Crystal record: Hg2MnZnS2Se2 (Cm)

Hg2MnZnS2Se2 was modelled from HgZnSSe (Cm; itself made from ZnSe by substitution) by replacing 50% of the Zn by Mn in an ordered pattern.

How was it computed?
The geometry is from HSE06 (our DFT code, 420 eV cutoff) under symmetry constraints. Values from r2SCAN (our DFT code) follow a separate relaxation.

Computing times, on virtual CPUs of a shared AMD EPYC server
Method | k-points | One run
HSE06 (our DFT code) | 9×6×9 | 3.6 min on 16 CPUs
HSE06 (VASP) | 4×2×4 | not given
r2SCAN (our DFT code) | 9×6×9 | 3.7 min on 4 CPUs
TASK (VASP) | 9×6×9 | not given
r2SCAN (our DFT code, second run) | 9×6×9 | 3.1 min on 2 CPUs
PBEsol+DMFT (w2dynamics) | 8×6×8 | not given
One run is the wall time to compute the 8-atom cell from scratch, at fixed geometry with those k-points, plus any analysis of its bands, orbitals and charges, which differs between methods. Semilocal runs correct the energies, forces and stresses of HSE06 (VASP) for a coarse k-mesh, and a single run's time leaves them out. DMFT's k-points and times are for primitive cells, which can have fewer atoms, and one run covers its bands and all the iterations of its loop.

Spin-orbit coupling is left out of the properties listed below, though the crystal holds Hg. The formation energy's elemental references include antiferromagnetic fcc Mn and the S8 molecule. Bulk Hg2MnZnS2Se2 was computed with parallel spins. At its relaxed geometry under PBEsol, the lower of two antiparallel starts ends about 95 meV per magnetic atom lower, so the moment, gap and stability given are not the ground state's.

What does the calculation predict?
Property | Method and value
Band gap (eV) | HSE06 gives 0.98, r2SCAN gives 0.33
Formation energy (eV/atom) | HSE06 gives −0.635, r2SCAN gives −0.587
Spin moment per atom (μB) | HSE06 gives 0.62, r2SCAN gives 0.62
Volume per atom (Å³) | HSE06 gives 25.13, r2SCAN gives 24.84

In HSE06 the valence edge is mainly Se p and S p. PBEsol in our DFT code disagrees on the formation energy, giving −0.356 eV/atom. OptB88-vdW in the program VASP disagrees on the band gap, giving 0.00 eV. Dynamical mean-field theory (PBEsol+DMFT in w2dynamics; U = 6 eV and J = 0.76 eV on Mn d; a static U of 3 eV on S p and 3 eV on Se p) describes the paramagnet at 600 K. Such results depend on U and J, and a gap is typically 0.6 eV off. The paramagnet is an insulator, whose gap is set by a wide band with few states. It has a gap of about 0.9 eV and unscreened d moments of up to 4.8 μB.

What is known of its stability?
At 0 K, the machine-learned potential PET-OMat-S finds no imaginary vibration in a supercell of 16 atoms. Its HSE06 energy of mixing from HgZnSSe and HgMnSSe in the Cm structure is −5 meV/atom.

Where are the atoms?
The crystal is monoclinic (Cm). Its primitive cell in JSON:
{"lattice_angstrom": [[0.0, 4.1517, 0.0], [-3.3599, 0.0, 6.3264], [7.6715, -2.0758, -0.032]], "species": ["S", "S", "Mn", "Zn", "Se", "Se", "Hg", "Hg"], "fractional": [[0.9283, 0.2843, 0.8566], [0.1835, 0.8533, 0.3669], [0.7455, 0.0645, 0.491], [0.0065, 0.6626, 0.0129], [0.6862, 0.3429, 0.3725], [0.4509, 0.7693, 0.9019], [0.4925, 0.178, 0.985], [0.2567, 0.5951, 0.5133]]}